Relaxed structures: AlBP2

In AlBP2, one Al atom in 8 was replaced by Zn, Ga or In. All runs used one cell of 32 atoms, in which the atoms and the lattice relaxed.

AlBP2 (Pmn21), relaxed in r2SCAN+D4:
{"group": "Pmn2_1", "cell": {"a": 3.46, "b": 6.309, "c": 5.717}, "sites": [["Al", "2a", 0, 0.4185, 0.5016], ["B", "2a", 0, 0.0641, 0.0021], ["P", "2a", 0, 0.0655, 0.6429], ["P", "2a", 0, 0.3626, 0.1033]]}

AlBP2 (Pmn21), relaxed in HISS:
{"group": "Pmn2_1", "cell": {"a": 3.452, "b": 6.296, "c": 5.702}, "sites": [["Al", "2a", 0, 0.4181, 0.5014], ["B", "2a", 0, 0.0643, 0.0026], ["P", "2a", 0, 0.0648, 0.6432], ["P", "2a", 0, 0.3629, 0.1028]]}

Zn substituting for Al in AlBP2 (Pmn21), 1 in 8, spin-polarized, relaxed in r2SCAN:
32
Lattice="0 6.3617 -5.7444 0 -6.3688 -5.7525 -6.8274 -0.0036 -5.7485" pbc="T T T"
B -5.121 -0.426 -14.358
P -5.168 -2.299 -13.774
P -3.407 0.403 -13.543
Al -5.128 -2.634 -11.503
B -3.413 0.41 -11.481
Al -5.134 3.714 -11.492
P -3.411 2.302 -10.903
P -5.123 -0.412 -10.665
P -1.705 -0.418 -10.669
Al -3.36 -3.732 -8.624
B -5.127 -0.426 -8.601
B -1.707 -0.423 -8.609
Al -3.467 2.633 -8.62
Al 0 2.634 -8.607
P -5.095 -2.314 -8.032
P -1.66 -2.296 -8.026
P -1.733 4.051 -8.028
P -3.42 0.407 -7.794
P 0 0.411 -7.798
Al -1.699 -2.631 -5.754
B 0 -5.953 -5.745
B -3.415 0.414 -5.732
B 0 0.423 -5.741
Al -1.693 3.718 -5.743
P -3.416 2.306 -5.154
P 0 2.296 -5.156
P 0 -4.064 -5.144
P -5.122 -0.414 -4.921
P -1.705 -0.409 -4.916
B -1.7 -0.422 -2.853
Zn 0 2.577 -2.896
P 0 0.417 -2.051

Zn substituting for Al in AlBP2 (Pmn21), 1 in 8, spin-polarized, relaxed in PBEsol:
32
Lattice="0 6.3663 -5.6947 0 -6.3738 -5.7031 -6.7725 -0.0038 -5.6989" pbc="T T T"
B -5.081 -0.411 -14.24
P -5.139 -2.278 -13.663
P -3.383 0.4 -13.427
Al -5.09 -2.642 -11.391
B -3.386 0.391 -11.388
Al -5.09 3.714 -11.382
P -3.382 2.273 -10.814
P -5.081 -0.412 -10.572
P -1.691 -0.416 -10.578
Al -3.33 -3.73 -8.536
B -5.086 -0.405 -8.533
B -1.692 -0.407 -8.541
Al -3.442 2.64 -8.532
Al 0 2.642 -8.508
P -5.05 -2.283 -7.969
P -1.634 -2.274 -7.964
P -1.723 4.087 -7.965
P -3.39 0.404 -7.728
P 0 0.408 -7.73
B 0 -5.972 -5.701
Al -1.683 -2.638 -5.693
B -3.387 0.395 -5.689
B 0 0.399 -5.697
Al -1.682 3.718 -5.683
P 0 -4.098 -5.093
P -3.39 2.276 -5.115
P 0 2.266 -5.124
P -5.082 -0.412 -4.879
P -1.692 -0.408 -4.873
Zn 0 2.582 -2.875
B -1.687 -0.401 -2.834
P 0 0.426 -2.036

Zn substituting for Al in AlBP2 (Pmn21), 1 in 8, spin-polarized, relaxed in r2SCAN+D4:
32
Lattice="0 6.346 -5.7229 0 -6.353 -5.7308 -6.7984 -0.0035 -5.7269" pbc="T T T"
B -5.099 -0.421 -14.305
P -5.147 -2.289 -13.722
P -3.393 0.403 -13.493
Al -5.107 -2.628 -11.457
B -3.398 0.406 -11.44
Al -5.112 3.705 -11.446
P -3.397 2.292 -10.862
P -5.101 -0.412 -10.625
P -1.698 -0.418 -10.63
Al -3.345 -3.723 -8.59
B -5.105 -0.421 -8.57
B -1.699 -0.418 -8.579
Al -3.453 2.627 -8.586
Al 0 2.629 -8.571
P -5.072 -2.304 -8.002
P -1.651 -2.286 -7.995
P -1.726 4.046 -7.998
P -3.405 0.406 -7.766
P 0 0.411 -7.769
B 0 -5.941 -5.725
Al -1.692 -2.625 -5.73
B -3.4 0.409 -5.713
B 0 0.417 -5.721
Al -1.687 3.709 -5.72
P 0 -4.059 -5.123
P -3.402 2.296 -5.135
P 0 2.286 -5.137
P -5.101 -0.414 -4.903
P -1.698 -0.409 -4.898
Zn 0 2.571 -2.885
B -1.693 -0.417 -2.844
P 0 0.417 -2.044

Ga substituting for Al in AlBP2 (Pmn21), 1 in 8, relaxed in r2SCAN:
32
Lattice="0 6.3141 -5.7444 0 -6.3123 -5.7425 -6.9479 0.0009 -5.7435" pbc="T T T"
B -5.216 -0.42 -14.344
P -3.479 0.409 -13.534
Al -5.214 -2.636 -11.475
B -3.474 0.411 -11.471
Al -5.205 3.677 -11.488
P -3.472 2.298 -10.892
P -5.21 -0.405 -10.661
P -1.735 -0.41 -10.665
Al -3.479 -3.673 -8.609
B -5.212 -0.4 -8.6
B -1.731 -0.421 -8.6
Al -3.468 2.64 -8.61
Al 0 2.64 -8.604
P -5.213 -2.288 -8.023
P -1.737 -2.309 -8.018
P -5.21 4.004 -8.019
P -1.735 4.025 -8.024
P -3.469 0.408 -7.791
P 0 0.407 -7.789
B 0 -5.895 -5.731
Al -1.734 -2.637 -5.732
B -3.474 0.41 -5.727
B 0 0.414 -5.725
Al -1.743 3.676 -5.744
P 0 2.305 -5.169
P 0 -4.014 -5.141
P -3.475 2.297 -5.148
P -5.213 -0.411 -4.921
P -1.738 -0.406 -4.918
B -1.736 -0.401 -2.857
Ga 0 2.632 -2.887
P 0 0.422 -2.054

Ga substituting for Al in AlBP2 (Pmn21), 1 in 8, relaxed in PBEsol:
32
Lattice="0 6.3164 -5.6936 0 -6.3146 -5.6915 -6.9003 0.0009 -5.6926" pbc="T T T"
B -5.181 -0.402 -14.222
P -3.457 0.408 -13.415
Al -5.18 -2.644 -11.358
B -3.45 0.389 -11.375
Al -5.166 3.672 -11.376
P -3.448 2.266 -10.801
P -5.174 -0.405 -10.567
P -1.722 -0.41 -10.571
Al -3.459 -3.667 -8.519
B -5.176 -0.375 -8.529
B -1.719 -0.403 -8.529
Al -3.442 2.648 -8.52
Al 0 2.648 -8.508
P -5.177 -2.253 -7.959
P -1.725 -2.282 -7.952
P -5.176 4.033 -7.953
P -1.723 4.063 -7.96
P -3.443 0.408 -7.723
P 0 0.405 -7.72
B 0 -5.917 -5.686
Al -1.72 -2.645 -5.666
B -3.45 0.388 -5.682
B 0 0.391 -5.679
Al -1.734 3.671 -5.684
P 0 -4.048 -5.093
P -3.453 2.265 -5.108
P 0 2.276 -5.138
P -5.178 -0.411 -4.879
P -1.726 -0.406 -4.875
Ga 0 2.64 -2.859
B -1.724 -0.376 -2.837
P 0 0.428 -2.038

Ga substituting for Al in AlBP2 (Pmn21), 1 in 8, relaxed in r2SCAN+D4:
32
Lattice="0 6.2974 -5.7229 0 -6.2955 -5.7208 -6.9199 0.0009 -5.7219" pbc="T T T"
B -5.196 -0.415 -14.292
P -3.465 0.409 -13.484
Al -5.193 -2.63 -11.43
B -3.46 0.406 -11.429
Al -5.184 3.666 -11.443
P -3.458 2.287 -10.851
P -5.189 -0.405 -10.622
P -1.728 -0.41 -10.625
Al -3.466 -3.662 -8.574
B -5.191 -0.394 -8.569
B -1.724 -0.416 -8.57
Al -3.454 2.634 -8.575
Al 0 2.634 -8.569
P -5.192 -2.277 -7.993
P -1.73 -2.298 -7.988
P -5.189 3.998 -7.989
P -1.728 4.02 -7.994
P -3.455 0.409 -7.762
P 0 0.408 -7.76
B 0 -5.884 -5.711
Al -1.727 -2.631 -5.708
B -3.46 0.405 -5.707
B 0 0.408 -5.705
Al -1.736 3.665 -5.721
P 0 -4.008 -5.121
P -3.461 2.286 -5.129
P 0 2.295 -5.15
P -5.192 -0.411 -4.903
P -1.731 -0.406 -4.9
Ga 0 2.625 -2.874
B -1.729 -0.395 -2.847
P 0 0.423 -2.047

Ga substituting for Al in AlBP2 (Pmn21), 1 in 8, relaxed in HISS:
32
Lattice="0 6.2847 -5.7079 0 -6.2832 -5.7063 -6.9056 0.0007 -5.7071" pbc="T T T"
B -5.184 -0.415 -14.252
P -3.458 0.404 -13.448
Al -5.182 -2.623 -11.401
B -3.453 0.406 -11.397
Al -5.174 3.661 -11.414
P -3.452 2.284 -10.826
P -5.179 -0.401 -10.593
P -1.724 -0.406 -10.597
Al -3.458 -3.657 -8.553
Al -3.448 2.627 -8.554
B -5.18 -0.395 -8.544
B -1.721 -0.416 -8.545
Al 0 2.626 -8.548
P -5.181 -2.275 -7.976
P -1.727 -2.295 -7.97
P -5.179 3.989 -7.971
P -1.724 4.009 -7.976
P -3.448 0.404 -7.741
P 0 0.402 -7.739
B 0 -5.871 -5.694
Al -1.724 -2.624 -5.694
B -3.453 0.405 -5.69
B 0 0.407 -5.688
Al -1.732 3.66 -5.707
P 0 -3.998 -5.111
P -3.454 2.284 -5.119
P 0 2.291 -5.139
P -5.181 -0.406 -4.889
P -1.727 -0.402 -4.886
Ga 0 2.618 -2.868
B -1.726 -0.396 -2.837
P 0 0.419 -2.041

Ga substituting for Al in AlBP2 (Pmn21), 1 in 8, relaxed in HSE06:
32
Lattice="0 6.3112 -5.7189 0 -6.3099 -5.7174 -6.9252 0.0007 -5.7181" pbc="T T T"
B -5.199 -0.412 -14.281
P -3.467 0.407 -13.474
Al -5.197 -2.636 -11.419
B -3.463 0.403 -11.421
Al -5.187 3.674 -11.434
P -3.461 2.286 -10.847
P -5.193 -0.404 -10.614
P -1.729 -0.408 -10.617
Al -3.468 -3.67 -8.566
B -5.194 -0.393 -8.563
B -1.727 -0.413 -8.563
Al -3.457 2.64 -8.567
Al 0 2.64 -8.561
P -5.196 -2.277 -7.993
P -1.734 -2.296 -7.985
P -5.191 4.015 -7.986
P -1.729 4.034 -7.993
P -3.458 0.406 -7.756
P 0 0.404 -7.755
B 0 -5.901 -5.706
Al -1.728 -2.637 -5.701
B -3.463 0.402 -5.703
B 0 0.404 -5.701
Al -1.738 3.673 -5.716
P 0 2.294 -5.155
P 0 -4.023 -5.121
P -3.464 2.285 -5.129
P -5.196 -0.409 -4.899
P -1.732 -0.404 -4.895
Ga 0 2.632 -2.871
B -1.731 -0.394 -2.844
P 0 0.418 -2.044

In substituting for Al in AlBP2 (Pmn21), 1 in 8, relaxed in r2SCAN:
32
Lattice="0 6.366 -5.7601 0 -6.3692 -5.7637 -6.971 -0.0016 -5.7619" pbc="T T T"
B -5.212 -0.393 -14.391
P -3.467 0.428 -13.573
Al -5.223 -2.661 -11.485
B -3.485 0.414 -11.504
Al -5.206 3.704 -11.547
P -3.491 2.307 -10.915
P -5.232 -0.413 -10.694
P -1.749 -0.425 -10.691
Al -3.474 -3.703 -8.635
B -5.225 -0.441 -8.623
B -1.759 -0.392 -8.629
Al -3.497 2.665 -8.633
Al 0 2.657 -8.641
P -5.223 -2.335 -8.072
P -1.747 4.033 -8.07
P -1.83 -2.243 -7.99
P -5.141 4.124 -7.989
P -3.504 0.43 -7.812
P 0 0.411 -7.836
B 0 0.406 -5.77
Al -1.765 3.705 -5.785
B 0 -5.973 -5.731
Al -1.748 -2.66 -5.723
B -3.486 0.415 -5.742
P 0 2.321 -5.319
P 0 -4.062 -5.176
P -3.48 2.309 -5.153
P -5.222 -0.423 -4.929
P -1.739 -0.411 -4.932
B -1.746 -0.439 -2.861
In 0 2.637 -2.883
P 0 0.307 -2.029

In substituting for Al in AlBP2 (Pmn21), 1 in 8, relaxed in PBEsol:
32
Lattice="0 6.3687 -5.7048 0 -6.373 -5.7095 -6.9189 -0.0021 -5.7072" pbc="T T T"
B -5.175 -0.377 -14.26
P -5.107 -2.219 -13.618
P -3.445 0.425 -13.445
Al -5.188 -2.673 -11.352
B -3.46 0.39 -11.4
Al -5.16 3.7 -11.43
P -3.466 2.272 -10.815
P -5.193 -0.413 -10.593
P -1.735 -0.427 -10.591
B -1.744 -0.375 -8.553
Al -3.444 -3.699 -8.538
B -5.184 -0.416 -8.548
Al -3.475 2.672 -8.536
Al 0 2.664 -8.533
P -5.182 -2.301 -8.008
P -1.737 4.07 -8.005
P -1.812 -2.217 -7.911
P 0 0.407 -7.761
P -3.474 0.428 -7.738
B 0 -5.994 -5.684
B -3.459 0.392 -5.693
B 0 0.382 -5.718
Al -1.759 3.702 -5.723
Al -1.731 -2.671 -5.645
P 0 2.294 -5.299
P 0 -4.1 -5.121
P -3.453 2.274 -5.108
P -5.183 -0.425 -4.884
P -1.726 -0.41 -4.886
In 0 2.649 -2.865
B -1.735 -0.414 -2.841
P 0 0.316 -2.015

In substituting for Al in AlBP2 (Pmn21), 1 in 8, relaxed in r2SCAN+D4:
32
Lattice="0 6.3498 -5.7386 0 -6.3532 -5.7424 -6.9434 -0.0017 -5.7405" pbc="T T T"
B -5.191 -0.388 -14.339
P -3.453 0.428 -13.523
B -3.471 0.408 -11.462
Al -5.185 3.694 -11.502
Al -5.202 -2.656 -11.438
P -3.478 2.296 -10.874
P -5.211 -0.413 -10.655
P -1.742 -0.426 -10.652
Al -3.459 -3.693 -8.6
B -5.204 -0.436 -8.593
B -1.752 -0.387 -8.599
Al -3.484 2.659 -8.598
Al 0 2.651 -8.606
P -5.202 -2.324 -8.042
P -1.823 -2.233 -7.959
P -1.741 4.027 -8.041
P -5.121 4.119 -7.957
P -3.49 0.43 -7.783
P 0 0.411 -7.807
Al -1.759 3.695 -5.762
B 0 -5.962 -5.711
Al -1.741 -2.655 -5.698
B -3.472 0.41 -5.722
B 0 0.4 -5.75
P 0 2.311 -5.303
P 0 -4.057 -5.156
P -3.466 2.298 -5.133
P -5.201 -0.424 -4.912
P -1.732 -0.412 -4.914
B -1.74 -0.434 -2.852
In 0 2.632 -2.873
P 0 0.308 -2.022

In substituting for Al in AlBP2 (Pmn21), 1 in 8, relaxed in HISS:
32
Lattice="0 6.3333 -5.7237 0 -6.337 -5.7279 -6.9284 -0.0019 -5.7258" pbc="T T T"
B -5.18 -0.39 -14.299
P -3.447 0.421 -13.488
Al -5.176 3.685 -11.473
Al -5.191 -2.648 -11.412
B -3.464 0.407 -11.431
P -3.47 2.293 -10.85
P -5.2 -0.409 -10.626
P -1.738 -0.42 -10.624
Al -3.454 -3.686 -8.58
B -5.193 -0.434 -8.568
B -1.748 -0.388 -8.574
Al -3.474 2.649 -8.578
Al 0 2.641 -8.583
P -5.192 -2.319 -8.023
P -1.736 4.016 -8.021
P -1.816 -2.234 -7.944
P -5.112 4.101 -7.942
P -3.481 0.423 -7.762
P 0 0.404 -7.784
B 0 -5.944 -5.695
Al -1.737 -2.646 -5.686
B -3.465 0.409 -5.705
B 0 0.398 -5.731
Al -1.753 3.687 -5.747
P 0 2.305 -5.286
P 0 -4.044 -5.143
P -3.458 2.294 -5.124
P -5.191 -0.418 -4.898
P -1.729 -0.407 -4.9
In 0 2.626 -2.868
B -1.736 -0.432 -2.843
P 0 0.313 -2.018

In substituting for Al in AlBP2 (Pmn21), 1 in 8, relaxed in HSE06:
32
Lattice="0 6.3605 -5.7332 0 -6.3648 -5.7379 -6.9469 -0.0021 -5.7355" pbc="T T T"
B -5.194 -0.388 -14.326
P -3.457 0.424 -13.511
B -3.473 0.404 -11.452
Al -5.187 3.699 -11.491
Al -5.206 -2.662 -11.425
P -3.479 2.293 -10.869
P -5.214 -0.411 -10.644
P -1.743 -0.424 -10.642
Al -3.462 -3.7 -8.591
B -5.206 -0.432 -8.585
B -1.753 -0.385 -8.59
Al -3.485 2.663 -8.589
Al 0 2.655 -8.592
P -5.205 -2.322 -8.04
P -1.822 -2.234 -7.955
P -1.742 4.041 -8.038
P -5.124 4.128 -7.953
P -3.49 0.426 -7.775
P 0 0.407 -7.798
Al -1.76 3.701 -5.756
B 0 -5.975 -5.706
Al -1.741 -2.66 -5.69
B -3.474 0.406 -5.716
B 0 0.396 -5.743
P 0 2.309 -5.306
P 0 -4.07 -5.152
P -3.467 2.295 -5.133
P -5.204 -0.422 -4.907
P -1.733 -0.409 -4.909
In 0 2.638 -2.873
B -1.741 -0.43 -2.849
P 0 0.311 -2.021
